Relaxed structures from a DFT study of Ga on Cd's site in CdS (F-43m)

They can include metastable forms and reference structures, such as a clean host or a free molecule. Learned potentials proposed many of the starting structures, and made any amorphous part.

A periodic cell (Cd26GaS27, charge +1), relaxed in r2SCAN:
54
Lattice="-8.8163 0 8.8163 0 8.8163 8.8163 -8.8163 8.8163 0" pbc="T T T"
Cd -2.936 2.941 0.025
Cd -5.887 5.893 0.021
Ga -8.814 8.813 0.002
Cd -2.928 0.032 2.932
Cd -5.877 2.942 2.941
Cd -0.023 2.94 2.933
Cd -8.792 5.887 2.932
Cd -2.943 5.884 2.942
Cd -5.89 8.808 2.927
S -4.406 4.402 4.41
S -7.349 7.349 4.408
S -10.273 10.275 4.413
Cd -5.881 0.033 5.881
Cd -8.799 2.935 5.887
Cd -2.937 2.945 5.878
Cd -11.755 5.885 5.876
Cd -5.874 5.882 5.876
Cd -0.023 5.893 5.887
Cd -8.813 8.817 5.895
Cd -2.933 8.81 5.886
Cd -5.883 11.761 5.88
S -10.288 7.339 7.344
S -7.342 10.283 7.346
S -7.354 4.406 7.352
S -4.406 7.35 7.353
S -13.219 10.275 7.356
S -10.276 13.218 7.356
Cd -5.884 2.939 8.79
Cd -8.816 5.9 8.816
Cd -2.927 5.893 8.795
Cd -11.739 8.818 8.818
Cd -5.893 8.819 8.815
Cd -8.815 11.741 8.817
S -16.292 10.154 10.156
S -10.153 16.285 10.16
S -10.279 4.408 10.281
S -7.342 7.339 10.29
S -13.225 7.351 10.283
S -10.288 10.283 10.289
S -4.409 10.274 10.28
S -13.223 13.222 10.274
S -7.351 13.217 10.28
Cd -8.818 8.818 11.738
Cd -11.754 11.76 11.748
Cd -5.876 5.885 11.753
S -10.282 7.352 13.227
S -13.225 10.277 13.224
S -7.357 10.275 13.223
S -16.171 13.224 13.226
S -10.277 13.219 13.224
S -13.221 16.17 13.223
S -13.225 13.223 16.172
S -10.157 10.151 16.298
S -16.289 16.288 16.292

A periodic cell (Cd26GaS27, charge -1), relaxed in r2SCAN:
54
Lattice="-8.8163 0 8.8163 0 8.8163 8.8163 -8.8163 8.8163 0" pbc="T T T"
Cd -5.87 2.947 2.927
S -4.402 4.41 4.403
S -7.349 7.35 4.393
S -10.28 10.276 4.395
Cd -8.796 2.925 5.885
Cd -2.928 2.945 5.868
Cd -5.871 5.896 5.867
Cd -8.817 8.821 5.874
S -7.338 4.409 7.341
S -10.281 7.337 7.339
S -4.394 7.349 7.348
S -13.218 10.277 7.335
S -7.343 10.277 7.344
S -10.275 13.226 7.343
Cd -11.727 2.918 8.816
Cd -5.88 2.928 8.799
Cd -8.81 5.886 8.81
Cd -11.746 8.82 8.804
Cd -5.875 8.82 8.816
Cd -8.813 11.756 8.809
Cd -11.744 14.699 8.819
Ga -8.806 17.589 8.813
S -16.272 10.17 10.152
S -10.188 16.25 10.186
S -10.275 4.403 10.278
S -13.223 7.346 10.272
S -7.337 7.337 10.282
S -10.278 10.277 10.28
S -4.395 10.276 10.282
S -13.221 13.205 10.276
S -7.345 13.226 10.275
Cd -8.812 2.919 11.729
Cd -11.748 5.886 11.748
Cd -14.707 8.821 11.725
Cd -8.805 8.82 11.745
Cd -14.688 14.684 11.75
Cd -8.822 14.699 11.742
Cd -11.744 17.618 11.744
Cd -11.751 11.752 11.752
S -10.27 7.345 13.224
S -13.215 10.26 13.22
S -7.333 10.277 13.22
S -16.16 13.2 13.212
S -10.272 13.203 13.227
S -13.215 16.142 13.218
Cd -11.725 8.817 14.708
Cd -14.686 11.749 14.686
Cd -17.614 14.697 14.691
Cd -11.75 14.683 14.689
Cd -14.688 17.62 14.688
S -13.208 13.198 16.165
S -16.245 16.251 16.247
S -10.149 10.165 16.278
Cd -14.692 14.697 17.615

A periodic cell (Cd26GaS27, atomic moments summing to 0.6 μB), relaxed in r2SCAN:
54
Lattice="-8.8163 0 8.8163 0 8.8163 8.8163 -8.8163 8.8163 0" pbc="T T T"
Cd -2.93 2.935 0.014
Cd -5.888 5.894 0.004
Cd -2.931 0.013 2.934
Cd -5.879 2.945 2.938
Cd -0.011 2.936 2.93
Cd -8.811 5.891 2.929
S -4.407 4.406 4.409
S -7.349 7.351 4.403
S -10.279 10.28 4.408
Cd -5.882 0.014 5.882
Cd -8.807 2.933 5.888
Cd -2.936 2.946 5.88
Cd -11.757 5.883 5.875
Cd -5.876 5.886 5.875
Cd -0.005 5.893 5.887
Cd -8.817 8.82 5.886
Cd -2.924 8.819 5.894
S -7.351 4.406 7.35
S -10.287 7.341 7.346
S -7.344 10.281 7.347
S -4.402 7.35 7.352
S -13.224 10.279 7.351
S -10.278 13.225 7.354
Cd -5.887 2.936 8.802
Cd -8.816 5.894 8.816
Cd -2.928 5.892 8.811
Cd -11.747 8.821 8.815
Cd -5.885 8.82 8.818
Cd -8.816 11.749 8.816
Ga -8.813 17.616 8.819
S -16.287 10.17 10.16
S -10.176 16.274 10.177
S -10.281 4.407 10.284
S -7.343 7.341 10.289
S -13.229 7.352 10.283
S -10.286 10.281 10.288
S -4.405 10.278 10.284
S -13.226 13.219 10.278
S -7.351 13.224 10.281
Cd -14.71 8.822 11.738
Cd -8.815 8.82 11.746
Cd -11.758 5.888 11.757
Cd -5.875 5.882 11.756
Cd -11.755 11.761 11.751
S -10.282 7.352 13.231
S -13.223 10.274 13.225
S -7.351 10.279 13.227
S -16.168 13.22 13.224
S -10.279 13.217 13.227
S -13.223 16.163 13.225
Cd -14.696 11.761 14.695
S -13.221 13.218 16.171
S -10.159 10.165 16.293
S -16.271 16.275 16.272

A periodic cell (Cd63GaS64, charge +1), relaxed in r2SCAN:
128
Lattice="-11.755 0 11.755 0 11.755 11.755 -11.755 11.755 0" pbc="T T T"
Ga 0 -0.001 0.001
Cd -2.928 2.929 0.03
Cd -8.832 8.833 0.029
Cd -2.925 0.033 2.926
Cd -5.885 2.944 2.943
Cd -0.03 2.929 2.926
Cd -8.812 5.872 2.943
Cd -2.945 5.886 2.944
Cd -11.726 8.83 2.925
Cd -5.874 8.814 2.944
Cd -8.833 11.732 2.923
S -4.406 4.404 4.407
S -7.348 7.345 4.408
S -10.291 10.291 4.412
S -13.215 13.216 4.415
Cd -8.814 2.944 5.872
Cd -2.942 2.944 5.884
Cd -5.878 5.877 5.878
Cd -14.692 8.821 5.878
Cd -8.812 8.813 5.883
Cd -2.945 8.814 5.872
Cd -11.753 11.755 5.904
Cd -8.82 14.695 5.879
S -7.348 4.404 7.349
S -10.291 7.343 7.344
S -4.407 7.346 7.349
S -7.345 10.29 7.345
S -16.164 13.218 7.345
S -13.218 16.164 7.346
S -13.227 10.281 7.351
S -10.281 13.227 7.351
Cd -8.829 0.033 8.828
Cd -11.729 2.926 8.831
Cd -5.871 2.944 8.812
Cd -14.693 5.882 8.818
Cd -8.812 5.885 8.811
Cd -2.943 5.873 8.813
Cd -17.632 8.821 8.819
Cd -11.752 8.82 8.819
Cd -5.883 8.814 8.812
Cd -0.03 8.833 8.831
Cd -2.926 11.733 8.831
Cd -14.691 11.759 8.819
Cd -8.819 11.753 8.819
Cd -11.758 14.692 8.819
Cd -5.881 14.696 8.818
Cd -8.821 17.634 8.819
S -10.294 4.412 10.292
S -7.345 7.344 10.291
S -13.229 7.35 10.282
S -16.159 10.281 10.283
S -10.286 10.285 10.286
S -4.412 10.292 10.292
S -19.096 13.216 10.294
S -13.224 13.222 10.287
S -7.351 13.227 10.282
S -16.165 16.164 10.292
S -10.282 16.157 10.283
S -13.217 19.095 10.294
Cd -8.83 2.928 11.724
Cd -2.924 8.832 11.726
Cd -11.756 5.906 11.755
Cd -14.692 8.82 11.759
Cd -8.819 8.82 11.751
Cd -17.606 11.755 11.757
Cd -11.756 11.756 11.755
Cd -5.905 11.756 11.754
Cd -14.692 14.692 11.752
Cd -8.819 14.692 11.758
Cd -17.632 17.635 11.764
Cd -11.755 17.607 11.755
S -22.173 13.093 13.093
S -13.093 22.169 13.095
S -13.218 4.413 13.218
S -16.167 7.344 13.22
S -10.283 7.35 13.228
S -19.099 10.292 13.219
S -13.225 10.285 13.224
S -7.351 10.281 13.228
S -16.16 13.227 13.229
S -10.287 13.222 13.224
S -4.414 13.216 13.217
S -19.128 16.137 13.216
S -13.228 16.157 13.228
S -7.345 16.163 13.219
S -16.137 19.127 13.216
S -10.292 19.095 13.218
Cd -8.818 5.882 14.691
Cd -11.76 8.82 14.691
Cd -5.878 8.821 14.691
Cd -14.693 11.753 14.691
Cd -8.82 11.759 14.691
Cd -17.633 14.694 14.691
Cd -11.753 14.692 14.691
Cd -14.692 17.633 14.691
S -19.129 13.217 16.137
S -22.048 16.138 16.138
S -13.217 19.126 16.138
S -16.136 22.047 16.137
S -13.22 7.345 16.166
S -16.167 10.29 16.166
S -10.284 10.281 16.159
S -13.23 13.227 16.159
S -7.345 13.217 16.166
S -16.164 16.163 16.162
S -10.292 16.163 16.166
S -19.102 19.103 16.162
Cd -8.82 8.821 17.631
Cd -17.635 11.768 17.632
Cd -11.758 11.755 17.605
Cd -14.694 14.695 17.63
Cd -23.501 17.636 17.633
Cd -17.634 17.636 17.632
Cd -11.765 17.634 17.633
Cd -17.632 23.502 17.632
S -13.22 10.293 19.099
S -16.14 13.217 19.128
S -10.296 13.216 19.097
S -13.218 16.136 19.128
S -19.104 16.164 19.102
S -22.049 19.128 19.128
S -16.164 19.102 19.102
S -19.128 22.048 19.127
S -16.139 16.138 22.049
S -19.129 19.128 22.049
S -13.095 13.092 22.174
S -22.171 22.17 22.172
Cd -17.635 17.636 23.501

A periodic cell (Cd26GaS27, charge +1), relaxed in HSE06:
54
Lattice="-8.8163 0 8.8163 0 8.8163 8.8163 -8.8163 8.8163 0" pbc="T T T"
Cd -2.939 2.944 0.034
Cd -5.883 5.888 0.032
Cd -2.935 0.043 2.938
Cd -5.875 2.946 2.943
Cd -0.033 2.945 2.938
Cd -8.782 5.884 2.936
Cd -2.944 5.88 2.944
Cd -5.886 8.797 2.932
S -4.406 4.401 4.41
S -7.347 7.348 4.415
S -10.276 10.278 4.418
Cd -5.877 0.043 5.876
Cd -8.787 2.94 5.88
Cd -2.939 2.947 5.876
Cd -11.753 5.887 5.879
Cd -5.872 5.879 5.873
Cd -0.034 5.888 5.882
Cd -8.814 8.819 5.894
Cd -2.935 8.798 5.883
Cd -5.883 11.759 5.881
S -10.285 7.341 7.346
S -4.412 7.35 7.35
S -7.343 10.281 7.347
S -7.352 4.411 7.351
S -13.215 10.277 7.354
S -10.277 13.213 7.353
Cd -5.879 2.943 8.78
Cd -8.816 5.899 8.816
Cd -2.933 5.888 8.782
Cd -11.739 8.819 8.817
Cd -5.893 8.819 8.816
Cd -8.815 11.741 8.816
Ga -8.815 17.626 8.818
S -16.286 10.163 10.163
S -10.165 16.277 10.17
S -10.281 4.412 10.282
S -13.218 7.349 10.284
S -7.345 7.342 10.287
S -10.286 10.281 10.288
S -4.414 10.278 10.281
S -13.222 13.222 10.275
S -7.35 13.212 10.282
Cd -8.818 8.819 11.739
Cd -11.752 11.758 11.749
Cd -5.879 5.887 11.752
S -10.283 7.351 13.221
S -13.225 10.273 13.225
S -7.354 10.278 13.218
S -16.172 13.224 13.226
S -10.275 13.221 13.224
S -13.222 16.169 13.224
S -13.225 13.223 16.175
S -10.162 10.16 16.29
S -16.28 16.279 16.282

A periodic cell (Cd26GaS27, net moment 1 μB), relaxed in HSE06:
54
Lattice="-8.8163 0 8.8163 0 8.8163 8.8163 -8.8163 8.8163 0" pbc="T T T"
Cd -2.934 2.939 0.026
Cd -5.883 5.888 0.014
Cd -2.935 0.022 2.937
Cd -5.878 2.949 2.939
Cd -0.023 2.94 2.934
Cd -8.801 5.887 2.934
Cd -2.944 5.887 2.943
Cd -5.887 8.807 2.929
S -4.407 4.407 4.409
S -7.351 7.351 4.411
S -10.281 10.281 4.414
Cd -5.879 0.022 5.879
Cd -8.794 2.938 5.883
Cd -2.938 2.949 5.877
Cd -11.755 5.883 5.878
Cd -5.874 5.886 5.872
Cd -0.015 5.888 5.882
Cd -8.818 8.822 5.888
Cd -2.93 8.805 5.887
Cd -5.881 11.759 5.88
S -7.349 4.415 7.348
S -10.285 7.342 7.346
S -13.218 10.281 7.349
S -7.345 10.281 7.348
S -4.41 7.351 7.352
S -10.278 13.219 7.353
Cd -5.883 2.94 8.79
Cd -8.816 5.896 8.816
Cd -2.933 5.887 8.801
Cd -11.745 8.822 8.813
Cd -5.888 8.822 8.819
Cd -8.816 11.748 8.816
Ga -8.814 17.622 8.819
S -16.279 10.172 10.169
S -10.176 16.269 10.178
S -10.283 4.416 10.285
S -7.345 7.343 10.288
S -13.221 7.351 10.282
S -10.284 10.281 10.286
S -4.413 10.28 10.285
S -13.225 13.217 10.278
S -7.351 13.219 10.281
Cd -8.814 8.822 11.744
Cd -5.877 5.883 11.754
Cd -11.753 11.758 11.751
S -10.28 7.351 13.223
S -13.223 10.273 13.226
S -7.349 10.28 13.22
S -16.169 13.218 13.223
S -10.277 13.216 13.228
S -13.223 16.163 13.225
S -13.22 13.216 16.173
S -10.167 10.169 16.284
S -16.27 16.27 16.273

A periodic cell (Cd26GaS27, charge -1), relaxed in HSE06:
54
Lattice="-8.8163 0 8.8163 0 8.8163 8.8163 -8.8163 8.8163 0" pbc="T T T"
Cd -5.87 2.947 2.927
S -4.402 4.41 4.403
S -7.349 7.35 4.393
S -10.28 10.276 4.395
Cd -8.796 2.925 5.885
Cd -2.928 2.945 5.868
Cd -5.871 5.896 5.867
Cd -8.817 8.821 5.874
S -7.338 4.409 7.341
S -10.281 7.337 7.339
S -4.394 7.349 7.348
S -13.218 10.277 7.335
S -7.343 10.277 7.344
S -10.275 13.226 7.343
Cd -11.727 2.918 8.816
Cd -5.88 2.928 8.799
Cd -8.81 5.886 8.81
Cd -11.746 8.82 8.804
Cd -5.875 8.82 8.816
Cd -8.813 11.756 8.809
Cd -11.744 14.699 8.819
Ga -8.806 17.589 8.813
S -16.272 10.17 10.152
S -10.188 16.25 10.186
S -10.275 4.403 10.278
S -13.223 7.346 10.272
S -7.337 7.337 10.282
S -10.278 10.277 10.28
S -4.395 10.276 10.282
S -13.221 13.205 10.276
S -7.345 13.226 10.275
Cd -8.812 2.919 11.729
Cd -11.748 5.886 11.748
Cd -14.707 8.821 11.725
Cd -8.805 8.82 11.745
Cd -14.688 14.684 11.75
Cd -8.822 14.699 11.742
Cd -11.744 17.618 11.744
Cd -11.751 11.752 11.752
S -10.27 7.345 13.224
S -13.215 10.26 13.22
S -7.333 10.277 13.22
S -16.16 13.2 13.212
S -10.272 13.203 13.227
S -13.215 16.142 13.218
Cd -11.725 8.817 14.708
Cd -14.686 11.749 14.686
Cd -17.614 14.697 14.691
Cd -11.75 14.683 14.689
Cd -14.688 17.62 14.688
S -13.208 13.198 16.165
S -16.245 16.251 16.247
S -10.149 10.165 16.278
Cd -14.692 14.697 17.615

A periodic cell (Cd26GaS27, charge +1), relaxed in DD-RSH-CAM:
54
Lattice="-8.8163 0 8.8163 0 8.8163 8.8163 -8.8163 8.8163 0" pbc="T T T"
Cd -2.938 2.943 0.033
Cd -5.885 5.889 0.031
Cd -2.934 0.041 2.937
Cd -5.875 2.945 2.943
Cd -0.032 2.943 2.936
Cd -8.783 5.885 2.934
Cd -2.944 5.88 2.944
Cd -5.887 8.797 2.93
S -4.406 4.401 4.41
S -7.348 7.349 4.414
S -10.276 10.279 4.417
Cd -5.878 0.041 5.877
Cd -8.788 2.939 5.882
Cd -2.939 2.946 5.876
Cd -11.753 5.886 5.879
Cd -5.872 5.878 5.873
Cd -0.032 5.889 5.883
Cd -8.814 8.818 5.894
Cd -2.933 8.798 5.884
Cd -5.883 11.759 5.881
S -10.286 7.341 7.346
S -7.343 10.282 7.346
S -7.352 4.41 7.351
S -4.411 7.35 7.35
S -13.216 10.278 7.354
S -10.277 13.215 7.353
Cd -5.88 2.942 8.782
Cd -8.816 5.898 8.816
Cd -2.932 5.889 8.784
Cd -11.739 8.818 8.817
Cd -5.892 8.819 8.816
Cd -8.815 11.741 8.817
Ga -8.815 17.626 8.818
S -16.288 10.161 10.16
S -10.163 16.28 10.168
S -10.281 4.412 10.282
S -13.219 7.35 10.284
S -7.345 7.342 10.287
S -10.286 10.282 10.288
S -4.413 10.278 10.281
S -13.222 13.223 10.275
S -7.35 13.213 10.282
Cd -8.818 8.818 11.739
Cd -11.752 11.757 11.749
Cd -5.879 5.887 11.752
S -10.283 7.351 13.222
S -13.225 10.273 13.225
S -7.354 10.278 13.219
S -16.173 13.224 13.226
S -10.275 13.221 13.224
S -13.222 16.17 13.224
S -13.225 13.223 16.175
S -10.159 10.159 16.292
S -16.282 16.282 16.284

A periodic cell (Cd26GaS27, net moment 1 μB), relaxed in DD-RSH-CAM:
54
Lattice="-8.8163 0 8.8163 0 8.8163 8.8163 -8.8163 8.8163 0" pbc="T T T"
Cd -2.932 2.938 0.026
Cd -5.884 5.888 0.014
Cd -2.933 0.021 2.935
Cd -5.878 2.949 2.939
Cd -0.023 2.939 2.932
Cd -8.801 5.887 2.933
Cd -2.944 5.887 2.943
Cd -5.888 8.806 2.929
S -4.407 4.407 4.409
S -7.351 7.352 4.41
S -10.281 10.281 4.413
Cd -5.881 0.021 5.881
Cd -8.794 2.936 5.885
Cd -2.938 2.949 5.877
Cd -11.755 5.883 5.878
Cd -5.874 5.886 5.872
Cd -0.014 5.888 5.883
Cd -8.818 8.822 5.888
Cd -2.929 8.804 5.888
Cd -5.88 11.758 5.88
S -7.35 4.415 7.348
S -10.285 7.343 7.346
S -13.219 10.281 7.349
S -7.345 10.281 7.348
S -4.41 7.351 7.352
S -10.278 13.221 7.353
Cd -5.884 2.939 8.791
Cd -8.816 5.895 8.816
Cd -2.933 5.888 8.801
Cd -11.744 8.822 8.813
Cd -5.888 8.821 8.819
Cd -8.816 11.748 8.816
Ga -8.814 17.624 8.818
S -16.283 10.167 10.165
S -10.17 16.274 10.173
S -10.283 4.416 10.285
S -7.345 7.343 10.288
S -13.222 7.352 10.281
S -10.284 10.281 10.286
S -4.412 10.28 10.285
S -13.226 13.217 10.277
S -7.351 13.22 10.281
Cd -8.814 8.821 11.744
Cd -5.877 5.882 11.754
Cd -11.753 11.757 11.751
S -10.28 7.351 13.223
S -13.223 10.272 13.226
S -7.349 10.281 13.221
S -16.17 13.218 13.223
S -10.277 13.216 13.228
S -13.223 16.164 13.225
S -13.22 13.216 16.174
S -10.164 10.165 16.287
S -16.276 16.275 16.278

A periodic cell (Cd26GaS27, charge -1), relaxed in DD-RSH-CAM:
54
Lattice="-8.8163 0 8.8163 0 8.8163 8.8163 -8.8163 8.8163 0" pbc="T T T"
Cd -2.916 2.922 0.01
Cd -5.87 2.948 2.93
Cd -0.006 2.924 2.918
S -4.401 4.412 4.401
S -7.348 7.35 4.399
S -10.282 10.277 4.4
Cd -8.787 2.925 5.883
Cd -2.931 2.947 5.868
Cd -5.869 5.891 5.865
Cd -8.818 8.821 5.875
S -7.339 4.413 7.34
S -10.28 7.338 7.34
S -4.4 7.349 7.347
S -13.214 10.278 7.335
S -7.343 10.275 7.344
S -10.275 13.221 7.343
Cd -5.879 2.928 8.79
Cd -8.809 5.887 8.81
Cd -2.93 5.88 8.81
Cd -11.744 8.82 8.803
Cd -5.877 8.82 8.816
Cd -8.812 11.752 8.809
Ga -8.802 17.601 8.81
S -16.273 10.167 10.157
S -10.177 16.258 10.176
S -10.276 4.409 10.279
S -13.217 7.346 10.272
S -7.338 7.338 10.282
S -10.276 10.276 10.278
S -4.401 10.277 10.284
S -13.222 13.203 10.274
S -7.345 13.221 10.275
Cd -11.749 5.886 11.749
Cd -14.702 8.809 11.73
Cd -8.804 8.82 11.743
Cd -11.749 11.748 11.75
Cd -14.688 14.685 11.748
Cd -8.812 14.697 11.744
Cd -11.746 17.625 11.746
S -10.27 7.346 13.218
S -13.215 10.258 13.22
S -7.334 10.277 13.216
S -16.16 13.201 13.212
S -10.269 13.201 13.227
S -13.216 16.145 13.219
Cd -11.729 8.805 14.703
Cd -14.687 11.746 14.688
Cd -17.623 14.694 14.689
Cd -11.748 14.685 14.689
Cd -14.688 17.628 14.688
S -13.208 13.199 16.165
S -10.153 10.163 16.279
S -16.253 16.254 16.255
Cd -14.689 14.695 17.624
